Ra2SrHf2O7 (I4/mmm)

Ra2SrHf2O7 was built from Ba2SrHf2O7 (I4/mmm) by replacing Ba by Ra.

HSE06: hybrid DFT (our DFT code), gave the structure
r2SCAN: meta-GGA DFT (our DFT code), relaxed for itself
HISS+SOC: hybrid DFT (our DFT code), relaxed for itself
PET-MAD-S 1.6: machine-learned potential, relaxed for itself

Computing times, on virtual CPUs of a shared AMD EPYC server
Method | k-points | One run
HSE06 (our DFT code) | 4×4×4 | 93 s on 4 CPUs
r2SCAN (our DFT code) | 6×6×6 | 77 s on 1 CPU
MS2 (VASP) | 6×6×6 | not given
HISS+SOC (our DFT code) | 4×4×4 | 8.5 min on 16 CPUs
HSE06+BSE (VASP) | 5×5×5 | not given
PET-MAD-S 1.6 | n/a | 1 s on 1 CPU
One run is the wall time to compute the 12-atom cell from scratch, at fixed geometry with those k-points, plus any analysis of its bands, orbitals and charges, which differs between methods. Semilocal runs correct the energies, forces and stresses of HSE06 (our DFT code) and HISS+SOC (our DFT code) for a coarse k-mesh, and a single run's time leaves them out. The time of a method with +BSE in its name includes its semilocal bands and screening, but not the run whose gap it borrows.

HISS is a doubly range-separated hybrid on PBE, with exact exchange only at middle range. The HSE06 k-mesh is coarse, which can put its gap about 0.05 eV off.

The crystal is tetragonal, I4/mmm (No. 139), with a = 4.167 Å, c = 22.140 Å. Its sites are O 2b (0, 0, 1/2), 4e (0, 0, 0.3122), 8g (0, 1/2, 0.0908); Sr 2a (0, 0, 0); Ra 4e (0, 0, 0.1847); Hf 4e (0, 0, 0.4071). Hf has 6 O at 2.06 to 2.10 Å.

Property | Method and value
Band gap (eV) | HSE06 gives 5.16, r2SCAN gives 4.16, HISS+SOC gives 5.66
Formation energy (eV/atom) | HSE06 gives −3.230, r2SCAN gives −3.434
Volume per atom (Å³) | HSE06 gives 16.02, r2SCAN gives 16.06, HISS+SOC gives 15.86, PET-MAD-S 1.6 gives 16.12
Bulk modulus (GPa) | PET-MAD-S 1.6 gives 120
Harmonic-mean electron mass (m_e) | r2SCAN gives 0.797, HISS+SOC gives 0.762
Harmonic-mean hole mass (m_e) | HISS+SOC gives 1.13
Shear modulus (GPa) | PET-MAD-S 1.6 gives 66
Debye temperature from elasticity (K) | PET-MAD-S 1.6 gives 361

In HSE06 the gap is indirect. PBEsol in our DFT code disagrees on the harmonic-mean electron mass, giving 0.510 m_e. Excitons were added by the Bethe-Salpeter equation (HSE06+BSE, in VASP), on PBEsol bands moved rigidly to the gap of HSE06. In tests, such excitons' binding energies lay up to 35% above those of published calculations. The ions are held still. In a polar crystal their screening weakens the real binding, at times severalfold if it is well under 1 eV. The equation's k-mesh and limited bands can put its refractive index 5% off, or 10% near the absorption edge. HSE06's gap is often 1 to 3 eV too narrow in a wide-gap crystal, and about 1 eV in a thin film, which puts the excitons too low by as much, and an index up to 15% too high. In HSE06+BSE, the lowest direct exciton's binding energy is 0.54 eV, the lowest bright exciton's energy is 4.77 eV and the mean refractive index at 589 nm is 2.14. The binding energy counts from the smallest direct gap, and that exciton is bright.

At 0 K, HSE06 finds no imaginary vibration at the zone centre, though PBEsol in our DFT code finds it unstable, with imaginary vibration at the zone centre (down to 27i cm⁻¹).